Crystal record: Cr23B2C4 (Imm2)

The starting structure is that of Mn23B2C4 (Imm2), with Mn replaced by Cr.

VASP relaxed the atoms and the lattice in PBE, with PBE PAW potentials (B, C, Cr_pv), a 520 eV cutoff, Gaussian smearing of 0.1 eV and 5×5×5 k-points along the computed cell's own vectors. The spins are collinear and spin–orbit coupling is left out, so no moment has an orbital part. An atom's moment is the part within a sphere round it, so the atoms' moments needn't add up to the cell's.

Computing times, on virtual CPUs of a shared Intel Xeon server
Method | k-points | Work | Runs | Total CPU time
PBE (VASP) | 5×5×5 | 1 cell of 29 atoms, relaxed | 4 | 7.9 h
A total includes any relaxation, mostly from another method's geometry, and further runs for band edges, spin states, other properties or references, whose cells and meshes can differ.

The PBE formation energy is against the pure elements, each relaxed by the same method, and has no fitted corrections. In a test on known compounds, such values lay typically 0.05 eV per atom from measured enthalpies, and over 0.18 in one case of ten. It doesn't show whether the crystal is stable against other compounds.

The crystal is orthorhombic (Imm2). Its 29-atom cell in fractional coordinates:
a, b, c = 7.497, 7.497, 7.497 Å; α, β, γ = 120.23°, 89.64°, 120.18°
B 0.2692 0.5414 0.2722
B 0.2692 0.997 0.7278
C 0.7183 0.9965 0.7218
C 0.7194 0.4418 0.7224
C 0.7194 0.997 0.2776
C 0.2747 0.9965 0.2782
Cr 0.995 0.9999 0.6538
Cr 0.995 0.3412 0.9951
Cr 0.3529 0.3529 0
Cr 0.6633 0.001 0.001
Cr 0.6633 0.6623 0.6623
Cr 0.668 0.668 0
Cr 0.3461 0.9999 0.0049
Cr 0 0.6623 0.999
Cr 0.994 0.6512 0.6572
Cr 0 0.001 0.3377
Cr 0.3461 0.3412 0.3462
Cr 0.994 0.3368 0.3428
Cr 0.3805 0.7587 0.6218
Cr 0.8529 0.2349 0.618
Cr 0.3807 0.2391 0.6188
Cr 0.3807 0.7619 0.1416
Cr 0.6169 0.2349 0.382
Cr 0.1369 0.7587 0.3782
Cr 0.6204 0.7619 0.3812
Cr 0.6204 0.2391 0.8584
Cr 0.029 0.029 0
Cr 0.2469 0.4969 0.7501
Cr 0.7468 0.4969 0.2499

Spin moments in μB, in the same order of atoms:
PBE: 0.00 0.00 0.00 0.00 0.00 0.00 0.00 0.00 0.00 0.00 0.00 0.00 0.00 0.00 0.00 0.00 0.00 0.00 0.00 0.00 0.00 0.00 0.00 0.00 0.00 0.00 0.00 0.00 0.00

Property | Method and value
Net spin moment of the 29-atom cell | PBE gives 0.00 μB
Formation energy | PBE gives −0.099 eV/atom
Volume | PBE gives 10.24 Å³ per atom

In PBE the state given has no atom with a moment of 0.1 μB or more, and no gap or one of under 0.1 eV. Its spins started with sizes of 3 μB on Cr. The crystal was relaxed from a start with parallel spins. No antiparallel start was tried, and one might keep its moments. The relaxation kept the symmetry of the atoms and their starting spins. Any distortions of under 0.02 Å were then averaged out.